Computed properties of ZrHfCrSe (Amm2)

ZrHfCrSe was modelled from ZrTi2S (Cmcm) by replacing Ti by Hf, then replacing S by Se, then making a 1 + 1 superlattice of Hf and Cr (010) planes (on the ordered crystal's own axes).

How was it computed?
Structure relaxed by r2SCAN in our DFT code. Relaxed separately: the hybrid HSE06 (our DFT code), PBEsol (our DFT code) and the machine-learned potential MACE-MPA-0.

Computing times, on virtual CPUs of a shared AMD EPYC server
Method | k-points | One run
r2SCAN (our DFT code) | 10×10×4 | 2.6 min on 1 CPU
r2SCAN (VASP) | 10×10×4 | not given
PBEsol (our DFT code) | 10×10×4 | 86 s on 1 CPU
MS2 (VASP) | 10×10×4 | not given
HSE06 (our DFT code) | 10×10×4 | 2 min on 8 CPUs
MACE-MPA-0 | n/a | under 1 s on 1 CPU
PBEsol+DMFT (w2dynamics) | 10×10×4 | not given
One run is the wall time to compute the 8-atom cell from scratch, at fixed geometry with those k-points, plus any analysis of its bands, orbitals and charges, which differs between methods. DMFT's k-points and times are for primitive cells, which can have fewer atoms, and one run covers its bands and all the iterations of its loop.

The properties listed below are for a state with no moment on Cr. HSE06 tends to make a metal's bands too wide and its moments too large, so a GGA is often nearer to measurement. The density of states is a broadened average over interpolated bands, and can be 20% or more from the value at the Fermi level itself. A review of the runs doubts the density of states, formation energy and volume per atom from r2SCAN (our DFT code), MS2 (VASP) and HSE06 (our DFT code), as a missing or small moment may come from starting with too little spin, or none.

Where are the atoms?
The crystal is orthorhombic (Amm2). Its primitive cell in extended XYZ format, in Å:
8
Lattice="0 3.4822 0 0 -1.7411 4.8991 8.3032 0 0" pbc="T T T"
Se 2.076 1.741 2.6
Se 6.227 0 2.361
Cr 0.54 0 3.513
Cr 3.612 0 3.513
Hf 7.967 1.741 1.395
Hf 4.488 1.741 1.395
Zr 2.076 0 0.388
Zr 6.227 1.741 4.431

What does the calculation predict?
Property | Method and value
Formation energy (eV/atom) | r2SCAN gives −0.302, HSE06 gives −0.155, PBEsol gives −0.376, MACE-MPA-0 gives −0.321
Volume per atom (Å³) | r2SCAN gives 17.71, HSE06 gives 17.58, PBEsol gives 17.18, MACE-MPA-0 gives 18.39
Bulk modulus (GPa) | MACE-MPA-0 gives 103
Density of states within 0.4 eV of E_F (states/eV per atom) | r2SCAN gives 0.59, HSE06 gives 0.38, PBEsol gives 0.75

It has no band gap in r2SCAN. It has none in HSE06 either. Dynamical mean-field theory (PBEsol+DMFT in w2dynamics; U = 4.5 eV and J = 0.7 eV on Cr d; a static U of 3 eV on Se p) describes the paramagnet at 600 K. Such results depend on U and J, and some true Mott insulators stay metals. The paramagnet is a metal whose quasiparticles are damped, so its mass enhancement is rough. It has a mass enhancement of 1.8 and unscreened d moments of up to 1.3 μB.

What is known of its stability?
At 0 K, MACE-MPA-0 finds it unstable, with imaginary vibration in a supercell of 32 atoms (down to 28i cm⁻¹).